Relaxed structures: Ge2SSe

The amount of Li in Ge2SSe was varied, by putting it in place of one Ge atom (next to 3 S) in cells of 32, 16 and 8 atoms. In each cell the atoms and the lattice relaxed.

Li substituting for Ge (next to 3 S) in Ge2SSe (Pmn21), 6.25% Li, relaxed in rev-vdW-DF2 (VASP):
32
Lattice="0 0.0006 8.7822 7.5057 0.0003 4.3911 0 10.7178 0.0002" pbc="T T T"
Se 0.007 4.276 0.058
Ge 0.007 6.881 0.551
Se 1.876 6.5 2.275
Ge 1.876 3.879 2.715
Li 1.876 9.535 3.586
Ge 5.634 9.403 3.789
S 1.876 1.09 4.429
S 5.596 1.064 4.406
Se 3.763 4.242 4.43
Ge 3.769 6.789 4.892
Ge 0.056 1.352 5.986
Ge 3.697 1.352 5.986
Ge 7.453 1.213 6.072
Se 1.876 6.445 6.607
Se 5.62 6.458 6.628
S 7.403 9.605 6.578
S 0.052 9.691 6.615
S 3.701 9.691 6.615
Ge 1.876 3.884 7.137
Ge 5.607 3.875 7.111
Ge 1.876 9.425 8.227
Ge 5.625 9.404 8.18
S 5.663 1.064 8.797
Se 7.495 4.242 8.821
Se 3.746 4.276 8.841
S 1.876 1.039 8.873
Ge 7.49 6.789 9.283
Ge 3.746 6.882 9.334
Ge 3.805 1.213 10.464
Se 5.639 6.458 11.019
S 3.855 9.606 10.969
Ge 5.652 3.875 11.502

Li substituting for Ge (next to 3 S) in Ge2SSe (Pmn21), 12.5% Li, relaxed in rev-vdW-DF2 (VASP):
16
Lattice="-3.8526 -0.1459 -3.9866 3.8526 -0.1459 -3.9866 0 -11.0369 -0.4001" pbc="T T T"
Ge -0.032 -10.135 -7.48
Ge -0.027 -4.401 -7.235
Se 0 -7.072 -7.1
S -0.075 -1.508 -6.918
Ge -1.926 -7.295 -5.299
Ge 1.926 -7.211 -5.256
Ge -1.926 -1.57 -5.305
S -1.926 -9.797 -5.194
S 1.926 -9.761 -5.159
Li 1.926 -1.499 -5.139
Se -1.926 -4.246 -5.046
Se 1.926 -4.185 -5.015
Ge 0.032 -9.989 -3.493
Ge 0.027 -4.255 -3.249
Se 0 -6.926 -3.114
S 0.075 -1.362 -2.931

Li substituting for Ge (next to 3 S) in Ge2SSe (Pmn21), 25% Li, relaxed in rev-vdW-DF2 (VASP):
8
Lattice="-3.7989 0 0 0 0.0299 -3.845 0 -11.0952 0.0592" pbc="T T T"
Ge 0 -9.791 -2.951
Ge 0 -3.659 -2.954
S 0 -1.372 -2.864
Se 0 -7.028 -2.738
Se -1.899 -4.223 -0.977
Li -1.899 -1.29 -0.984
Ge -1.899 -7.157 -0.885
S -1.899 -9.741 -0.791
